Crystal record: Sr2H2BrI (P4mm)

The starting structure is a calculated one, made by putting other elements into a structure from the Materials Project or the Crystallography Open Database and relaxing it with the learned potential PET-OMat.

Our DFT code relaxed the cell in r2SCAN, with our DFT code's soft PAW datasets, plane waves to 500 eV, Gaussian smearing of 0.02 eV. That geometry also served for RPA@r2SCAN (VASP). A copy was also relaxed with the hybrid HSE06 (our DFT code) and PBEsol (our DFT code).

Computing times, on virtual CPUs of a shared AMD EPYC server
Method | k-points | One run
r2SCAN (our DFT code) | 6×6×3 | 22 s on 1 CPU
PBEsol (our DFT code) | 6×6×3 | 16 s on 1 CPU
r2SCAN+D3(BJ) (our DFT code) | 6×6×3 | 21 s on 1 CPU
HSE06 (our DFT code) | 4×4×2 | 45 s on 1 CPU
HSEsol (VASP) | 4×4×2 | not given
RPA@r2SCAN (VASP) | n/a | not given
One run is the wall time to compute the 6-atom cell from scratch, at fixed geometry with those k-points, plus any analysis of its bands, orbitals and charges, which differs between methods. Semilocal runs correct the energies, forces and stresses of HSE06 (our DFT code) and HSEsol (VASP) for a coarse k-mesh, and a single run's time leaves them out. The RPA's time for a cell covers about twenty starts of its program, on the primitive cell and several k-meshes, which count as one run.

Spin-orbit coupling is left out of the properties listed below, though the crystal holds I. The formation energy's elemental references include the Br2 molecule and the I2 molecule. The RPA's numerical error is about 5 meV per atom in a crystal with a clear gap and 15 in one without, or at times three times that, so it doesn't resolve smaller differences. The HSE06 k-mesh is coarse, which can put its gap about 0.05 eV off.

Tetragonal, P4mm (No. 99), with a = 4.257 Å, c = 8.054 Å
H 2c (0, 1/2, 0.169)
Br 1b (1/2, 1/2, 0.860)
Sr 1a (0, 0, 0.993), 1b (1/2, 1/2, 0.326)
I 1a (0, 0, 0.527)

Property | r2SCAN | HSE06 | PBEsol | RPA@r2SCAN
Band gap (eV) | 4.02 | 4.52 | 3.26 | n/a
Formation energy (eV/atom) | −1.556 | −1.438 | −1.416 | −1.562
Volume per atom (Å³) | 24.33 | 24.66 | 22.96 | n/a
Mean static permittivity | 8.6 | n/a | 9.2 | n/a
Bulk modulus (GPa) | n/a | 19 | 29 | n/a
Harmonic-mean electron mass (m_e) | 0.506 | 0.490 | n/a | n/a

In r2SCAN the valence edge is mainly I p and Br p; the conduction edge is mainly Sr s and Sr d. SOGGA11 in the program VASP has no result, as it relaxes the parent to another structure. The cohesive energies that follow leave out zero-point motion and spin-orbit coupling. Auxiliary-field quantum Monte Carlo (AFQMC, in our DFT code with VASP) gives a cohesive energy of 3.29 ± 0.05 eV/atom at the r2SCAN geometry, while PBEsol gives 3.22, r2SCAN gives 3.29, Hartree-Fock gives 2.47 and the RPA on Hartree-Fock's orbitals gives 3.15.

At 0 K, r2SCAN finds no imaginary vibration at the zone centre.